Relaxed structures: SnS2

The amount of Si in SnS2 was varied, by putting it in place of one Sn atom in cells of 24 and 12 atoms. In each cell the atoms and the lattice relaxed.

SnS2 (Fd-3m), relaxed in mBEEF (VASP):
{"group": "Fd-3m", "origin": 2, "cell": {"a": 10.498}, "sites": [["S", "32e", 0.0047, 0.0047, 0.2453], ["Sn", "16c", 0, 0, 0]]}

Si substituting for Sn in SnS2 (Fd-3m), 12.5% Si, relaxed in HSE06 (our DFT code):
{"group": "P2/m", "cell": {"a": 7.224, "b": 7.373, "c": 10.304, "beta": 91.65}, "sites": [["S", "2m", 0.0136, 0, 0.7502], ["S", "2m", 0.4944, 0, 0.2512], ["S", "2n", 0.0124, 0.5, 0.753], ["S", "2n", 0.4943, 0.5, 0.2261], ["S", "4o", 0.2506, 0.2446, 0.505], ["S", "4o", 0.2726, 0.2727, 0.0015], ["Si", "1e", 0.5, 0.5, 0], ["Sn", "1b", 0, 0.5, 0], ["Sn", "1c", 0, 0, 0.5], ["Sn", "1g", 0.5, 0, 0.5], ["Sn", "4o", 0.2605, 0.25, 0.7548]]}

Si substituting for Sn in SnS2 (Fd-3m), 12.5% Si, relaxed in PBEsol (our DFT code):
{"group": "P2/m", "cell": {"a": 7.181, "b": 7.335, "c": 10.241, "beta": 91.71}, "sites": [["S", "2m", 0.0098, 0, 0.7521], ["S", "2m", 0.4894, 0, 0.2491], ["S", "2n", 0.0089, 0.5, 0.7506], ["S", "2n", 0.4895, 0.5, 0.2274], ["S", "4o", 0.2504, 0.2488, 0.5026], ["S", "4o", 0.2738, 0.2694, 0.0036], ["Si", "1e", 0.5, 0.5, 0], ["Sn", "1b", 0, 0.5, 0], ["Sn", "1c", 0, 0, 0.5], ["Sn", "1g", 0.5, 0, 0.5], ["Sn", "4o", 0.261, 0.25, 0.7544]]}

Si substituting for Sn in SnS2 (Fd-3m), 12.5% Si, relaxed in r2SCAN (our DFT code):
{"group": "P2/m", "cell": {"a": 7.24, "b": 7.38, "c": 10.319, "beta": 91.55}, "sites": [["S", "2m", 0.0118, 0, 0.751], ["S", "2m", 0.4935, 0, 0.2506], ["S", "2n", 0.0107, 0.5, 0.7521], ["S", "2n", 0.4933, 0.5, 0.2271], ["S", "4o", 0.2506, 0.2461, 0.504], ["S", "4o", 0.2721, 0.271, 0.002], ["Si", "1e", 0.5, 0.5, 0], ["Sn", "1b", 0, 0.5, 0], ["Sn", "1c", 0, 0, 0.5], ["Sn", "1g", 0.5, 0, 0.5], ["Sn", "4o", 0.2601, 0.25, 0.7545]]}

Si substituting for Sn in SnS2 (Fd-3m), 12.5% Si, relaxed in mBEEF (VASP):
{"group": "P2/m", "cell": {"a": 7.269, "b": 7.382, "c": 10.368, "beta": 91.58}, "sites": [["S", "2m", 0.0159, 0, 0.7496], ["S", "2m", 0.4945, 0, 0.2522], ["S", "2n", 0.0146, 0.5, 0.7536], ["S", "2n", 0.4943, 0.5, 0.2249], ["S", "4o", 0.2509, 0.2441, 0.5057], ["S", "4o", 0.2732, 0.2736, 0.0003], ["Si", "1e", 0.5, 0.5, 0], ["Sn", "1b", 0, 0.5, 0], ["Sn", "1c", 0, 0, 0.5], ["Sn", "1g", 0.5, 0, 0.5], ["Sn", "4o", 0.2619, 0.2501, 0.7545]]}

Si substituting for Sn in SnS2 (Fd-3m), 25% Si, relaxed in HSE06 (our DFT code):
{"group": "R-3m", "cell": {"a": 7.369, "c": 16.986}, "sites": [["S", "6c", 0, 0, 0.2498], ["S", "18h", 0.0278, 0.5139, 0.2428], ["Si", "3b", 0, 0, 0.5], ["Sn", "9e", 0, 0.5, 0]]}

Si substituting for Sn in SnS2 (Fd-3m), 25% Si, relaxed in PBEsol (our DFT code):
{"group": "R-3m", "cell": {"a": 7.337, "c": 16.872}, "sites": [["S", "6c", 0, 0, 0.2477], ["S", "18h", 0.0236, 0.5118, 0.2416], ["Si", "3b", 0, 0, 0.5], ["Sn", "9e", 0, 0.5, 0]]}

Si substituting for Sn in SnS2 (Fd-3m), 25% Si, relaxed in r2SCAN (our DFT code):
{"group": "R-3m", "cell": {"a": 7.374, "c": 17.062}, "sites": [["S", "6c", 0, 0, 0.2493], ["S", "18h", 0.0256, 0.5128, 0.2427], ["Si", "3b", 0, 0, 0.5], ["Sn", "9e", 0, 0.5, 0]]}

Si substituting for Sn in SnS2 (Fd-3m), 25% Si, relaxed in mBEEF (VASP):
{"group": "R-3m", "cell": {"a": 7.412, "c": 17.093}, "sites": [["S", "6c", 0, 0, 0.2507], ["S", "18h", 0.0302, 0.5151, 0.243], ["Si", "3b", 0, 0, 0.5], ["Sn", "9e", 0, 0.5, 0]]}
